Crystal record: AgAuNi2F6 (Cmcm)

The starting structure is that of AgCuF3 (P-1), with Cu replaced by Ni, and the Ag on one of its sites replaced by Au.

Method
VASP relaxed the atoms and the lattice in PBE+U, with PBE PAW potentials (F, Ni_pv, Ag, Au), a 520 eV cutoff, Gaussian smearing of 0.05 eV, U = 6.2 eV on Ni d and 4×4×3 k-points along the computed cell's own vectors. r2SCAN was run once at that geometry, with no U, from the same starting spins. The spins are collinear and spin–orbit coupling is left out, so no moment has an orbital part. An atom's moment is the part within a sphere round it, so the atoms' moments needn't add up to the cell's. In a test, such moments on V to Ni lay typically 0.2 to 0.4 μB from measured ordered moments. In a test, a search of spin orders like the one below ended with antiparallel spins for three in four known antiferromagnets, and with parallel ones for seven in eight ferromagnets.

Computing times, on virtual CPUs of a shared server
Method | k-points | Work | Runs | Total CPU time
PBE+U (VASP) | 4×4×3 | 1 cell of 20 atoms, relaxed | 6 | 3.7 h
r2SCAN (VASP) | 4×4×3 | 1 cell of 20 atoms, fixed geometry | 1 | 79 min
A total includes any relaxation, mostly from another method's geometry, and further runs for band edges, spin states, other properties or references, whose cells and meshes can differ.

The PBE+U formation energy is against the pure elements, each relaxed by the same method but with no U on Ni. It includes the fitted corrections of Wang et al. (2021) that the Materials Project uses: −0.462 eV for each F and −2.541 eV for each Ni. In a test on known compounds, such values lay typically 0.05 eV per atom from measured enthalpies, and over 0.18 in one case of ten. It doesn't show whether the crystal is stable against other compounds.

Structure
The crystal is orthorhombic (Cmcm). Its 20-atom cell in POSCAR format:
AgAuNi2F6
1.0
5.6573 -0.1218 -0.012
-0.0072 5.6585 -0.0264
0.0176 0.037 7.9416
F Ni Ag Au
12 4 2 2
Direct
0.7155 0.7155 0
0.2845 0.2845 0
0.7708 0.2292 0.0603
0.2292 0.7708 0.9397
0.7155 0.7155 0.5
0.2845 0.2845 0.5
0.7708 0.2292 0.4397
0.2292 0.7708 0.5603
0.9438 0.437 0.75
0.0562 0.563 0.25
0.563 0.0562 0.75
0.437 0.9438 0.25
0 0.5 0
0.5 0 0
0 0.5 0.5
0.5 0 0.5
0.4934 0.5066 0.75
0.5066 0.4934 0.25
0.9933 0.0067 0.75
0.0067 0.9933 0.25

Spin moments in μB, in the same order of atoms:
PBE+U: 0.00 0.00 0.00 0.00 0.00 0.00 0.00 0.00 0.00 0.00 0.00 0.00 1.83 −1.83 −1.83 1.83 0.00 0.00 0.00 0.00
r2SCAN: 0.00 0.00 0.00 0.00 0.00 0.00 0.00 0.00 0.00 0.00 0.00 0.00 1.74 −1.74 −1.74 1.74 0.00 0.00 0.00 0.00

Results
Property | Method and value
Net spin moment of the 20-atom cell | PBE+U gives 0.00 μB, r2SCAN gives 0.00 μB
Formation energy | PBE+U gives −1.702 eV/atom
Volume | PBE+U gives 12.71 Å³ per atom

In PBE+U the state given has antiparallel spins that cancel, and a gap at the computed k-points. Its spins started with sizes of 3 μB on Ni. The crystal was first relaxed from a start with parallel spins, and two other patterns of signs were then tried at that geometry. The lower lay 30 meV per atom of Ni below the first state, so it was relaxed in its turn and is the one given. The first had parallel spins, with a net moment of 8.00 μB for this cell. An order that wasn't tried may lie lower. The relaxation kept the symmetry of the atoms and their starting spins. Any distortions of under 0.02 Å were then averaged out. The crystal started in the space group P-1 and ended in Cmcm. That change may belong to this one state at 0 K, and need not be seen in a sample.